Relaxed structures: ZnGeN2

Films of ZnGeN2 with (11-20) faces were cut to different thicknesses. Each has the bulk's composition, and bare surfaces. Indices refer to the conventional cell of the ordered crystal (R3m). The in-plane lattice was held at the bulk's, and all atoms relaxed.

The (11-20) surface of ZnGeN2 (R3m), 4.8 Å film, relaxed in r2SCAN (VASP):
12
Lattice="5.5852 0.0067 0 -1.8216 5.2057 0 0 0 16.2062" pbc="T T F"
N 2.947 2.264 6.312
N -0.872 4.809 6.596
Zn 2.736 0.396 6.674
Ge 4.47 3.036 6.651
Ge -0.01 0.261 8.103
N 0.028 2.192 8.103
Zn 1.949 2.911 8.103
N 2.053 4.858 8.103
Zn 2.736 0.396 9.532
Ge 4.47 3.036 9.555
N -0.872 4.809 9.61
N 2.947 2.264 9.894

The (11-20) surface of ZnGeN2 (R3m), 6.4 Å film, relaxed in r2SCAN (VASP):
16
Lattice="5.5852 0.0067 0 -1.8216 5.2057 0 0 0 17.8093" pbc="T T F"
N 2.934 2.287 6.256
Zn 2.736 0.444 6.73
Ge 4.447 3.015 6.719
N -0.843 4.79 6.707
Zn 1.947 2.913 8.013
Ge -0.051 0.281 8.059
N -0.002 2.214 8.067
N 2.025 4.876 8.131
N 2.936 2.273 9.679
N -0.913 4.816 9.743
Zn 2.857 0.31 9.796
Ge -0.962 2.884 9.75
Ge 5.358 0.412 11.09
N 0.068 2.187 11.103
Zn 1.825 3.047 11.079
N 2.023 4.89 11.553

The (11-20) surface of ZnGeN2 (R3m), 8.0 Å film, relaxed in r2SCAN (VASP):
20
Lattice="5.5852 0.0067 0 -1.8216 5.2057 0 0 0 19.4124" pbc="T T F"
N 2.938 2.3 6.249
Zn 2.729 0.451 6.681
Ge 4.439 3.042 6.713
N -0.853 4.809 6.698
Ge -0.054 0.268 8.092
N -0.008 2.215 8.126
Zn 1.953 2.918 8.051
N 2.019 4.876 8.061
Zn 2.873 0.28 9.706
N 2.916 2.28 9.706
Ge -0.975 2.884 9.706
N -0.951 4.842 9.706
Ge -0.054 0.268 11.321
N -0.008 2.215 11.287
Zn 1.953 2.918 11.361
N 2.019 4.876 11.351
Zn 2.729 0.451 12.731
Ge 4.439 3.042 12.699
N -0.853 4.809 12.714
N 2.938 2.3 13.163

The (11-20) surface of ZnGeN2 (R3m), 9.6 Å film, relaxed in r2SCAN (VASP):
24
Lattice="5.5852 0.0067 0 -1.8216 5.2057 0 0 0 21.0155" pbc="T T F"
N 2.944 2.309 6.227
Zn 2.73 0.471 6.696
Ge 4.439 3.04 6.73
N -0.842 4.808 6.743
Zn 1.942 2.93 8.021
Ge -0.062 0.278 8.105
N -0.011 2.219 8.13
N 2.015 4.885 8.076
N 2.906 2.284 9.648
Zn 2.871 0.298 9.73
Ge -0.989 2.87 9.726
N -0.946 4.834 9.755
Ge -0.078 0.267 11.289
N -0.035 2.231 11.26
Zn 1.961 2.901 11.285
N 1.995 4.886 11.368
N 2.925 2.282 12.939
Ge -0.973 2.881 12.911
N -0.922 4.822 12.886
Zn 2.852 0.327 12.994
Ge 5.35 0.437 14.286
N 0.068 2.205 14.272
Zn 1.819 3.074 14.32
N 2.033 4.912 14.788
